Relaxed structures: LaScO3

One point defect at a time was put into LaScO3: O vacancy; La vacancy; Sc-on-La antisite. The perfect cell has 45 atoms. Its lattice was held, and the atoms relaxed.

A neutral O vacancy in LaScO3 (P-6m2), 45-atom cell, spin-polarized, relaxed in r2SCAN:
{"group": "C2", "cell": {"a": 17.936, "b": 10.355, "c": 10.832, "beta": 123.5}, "sites": [["La", "2b", 0, 0.8283, 0.5], ["La", "4c", 0.0556, 0.3433, 0.167], ["La", "4c", 0.112, 0.8351, 0.8336], ["La", "4c", 0.1652, 0.3268, 0.4992], ["La", "4c", 0.223, 0.8362, 0.1665], ["O", "4c", 0.0204, 0.4248, 0.3313], ["O", "4c", 0.0374, 0.9192, 0.336], ["O", "4c", 0.0568, 0.6501, 0.6675], ["O", "4c", 0.0753, 0.9407, 0.0003], ["O", "4c", 0.091, 0.4254, 0.9997], ["O", "4c", 0.1082, 0.1489, 0.3246], ["O", "4c", 0.1304, 0.4217, 0.6654], ["O", "4c", 0.1481, 0.922, 0.6681], ["O", "4c", 0.1657, 0.654, 0.0004], ["O", "4c", 0.1881, 0.9188, 0.3375], ["O", "4c", 0.1999, 0.4247, 0.3307], ["O", "4c", 0.2212, 0.1497, 0.6662], ["O", "4c", 0.2421, 0.4275, 0.9992], ["Sc", "2b", 0, 0.499, 0.5], ["Sc", "4c", 0.0594, 0.9918, 0.1782], ["Sc", "4c", 0.1112, 0.502, 0.8319], ["Sc", "4c", 0.1689, 0.9958, 0.5058], ["Sc", "4c", 0.2219, 0.502, 0.1639]]}

A neutral O vacancy in LaScO3 (P-6m2), 45-atom cell, spin-polarized, relaxed in PBEsol:
{"group": "C2", "cell": {"a": 17.813, "b": 10.284, "c": 10.759, "beta": 123.5}, "sites": [["La", "2b", 0, 0.8284, 0.5], ["La", "4c", 0.0553, 0.3442, 0.1663], ["La", "4c", 0.1121, 0.8352, 0.8337], ["La", "4c", 0.1649, 0.3264, 0.4986], ["La", "4c", 0.2232, 0.8361, 0.1667], ["O", "4c", 0.0206, 0.4249, 0.3309], ["O", "4c", 0.0375, 0.9187, 0.3362], ["O", "4c", 0.0568, 0.6504, 0.6674], ["O", "4c", 0.0755, 0.9414, 0.0003], ["O", "4c", 0.0911, 0.4256, 0.9997], ["O", "4c", 0.1079, 0.1491, 0.3237], ["O", "4c", 0.1304, 0.4214, 0.6652], ["O", "4c", 0.1481, 0.9218, 0.6682], ["O", "4c", 0.1658, 0.6543, 0.0003], ["O", "4c", 0.1883, 0.9182, 0.3379], ["O", "4c", 0.1993, 0.4246, 0.3303], ["O", "4c", 0.2212, 0.1499, 0.6662], ["O", "4c", 0.2422, 0.4273, 0.9991], ["Sc", "2b", 0, 0.4992, 0.5], ["Sc", "4c", 0.0597, 0.991, 0.1787], ["Sc", "4c", 0.1113, 0.5021, 0.832], ["Sc", "4c", 0.169, 0.9958, 0.5058], ["Sc", "4c", 0.222, 0.502, 0.164]]}

A neutral La vacancy in LaScO3 (P-6m2), 45-atom cell, spin-polarized, relaxed in r2SCAN:
{"group": "R32", "cell": {"a": 10.355, "c": 27.099}, "sites": [["La", "6c", 0, 0, 0.0883], ["La", "6c", 0, 0, 0.2111], ["La", "6c", 0, 0, 0.328], ["La", "6c", 0, 0, 0.443], ["O", "9e", 0, 0.1803, 0.5], ["O", "18f", 0.0001, 0.1999, 0.0557], ["O", "18f", 0.0013, 0.1839, 0.8385], ["O", "18f", 0.0055, 0.1809, 0.3871], ["O", "18f", 0.0063, 0.1811, 0.2737], ["Sc", "9d", 0, 0.3336, 0], ["Sc", "18f", 0.0002, 0.3369, 0.8887]]}

A neutral La vacancy in LaScO3 (P-6m2), 45-atom cell, spin-polarized, relaxed in PBEsol:
{"group": "R32", "cell": {"a": 10.284, "c": 26.917}, "sites": [["La", "6c", 0, 0, 0.0569], ["La", "6c", 0, 0, 0.1717], ["La", "6c", 0, 0, 0.2883], ["La", "6c", 0, 0, 0.4108], ["O", "9d", 0, 0.1799, 0], ["O", "18f", 0.0001, 0.1995, 0.4441], ["O", "18f", 0.0012, 0.1834, 0.3383], ["O", "18f", 0.0053, 0.1807, 0.8872], ["O", "18f", 0.0061, 0.1807, 0.774], ["Sc", "9e", 0, 0.3332, 0.5], ["Sc", "18f", 0.0004, 0.337, 0.3886]]}

A neutral Sc-on-La antisite in LaScO3 (P-6m2), 45-atom cell, relaxed in r2SCAN:
{"group": "R32", "cell": {"a": 10.355, "c": 27.099}, "sites": [["La", "6c", 0, 0, 0.108], ["La", "6c", 0, 0, 0.22], ["La", "6c", 0, 0, 0.3321], ["La", "6c", 0, 0, 0.4438], ["O", "9e", 0, 0.1807, 0.5], ["O", "18f", 0.0006, 0.167, 0.9495], ["O", "18f", 0.0022, 0.1852, 0.1656], ["O", "18f", 0.0085, 0.1888, 0.6112], ["O", "18f", 0.0086, 0.1879, 0.7236], ["Sc", "3a", 0, 0, 0], ["Sc", "9d", 0, 0.3199, 0], ["Sc", "18f", 0.0005, 0.3345, 0.7781]]}

A neutral Sc-on-La antisite in LaScO3 (P-6m2), 45-atom cell, relaxed in PBEsol:
{"group": "R32", "cell": {"a": 10.284, "c": 26.917}, "sites": [["La", "6c", 0, 0, 0.0562], ["La", "6c", 0, 0, 0.1678], ["La", "6c", 0, 0, 0.2798], ["La", "6c", 0, 0, 0.3916], ["O", "9d", 0, 0.1805, 0], ["O", "18f", 0.0006, 0.1671, 0.4493], ["O", "18f", 0.0022, 0.1849, 0.6658], ["O", "18f", 0.0083, 0.1884, 0.1112], ["O", "18f", 0.0084, 0.1875, 0.2235], ["Sc", "3b", 0, 0, 0.5], ["Sc", "9e", 0, 0.3206, 0.5], ["Sc", "18f", 0.0007, 0.3326, 0.6113]]}
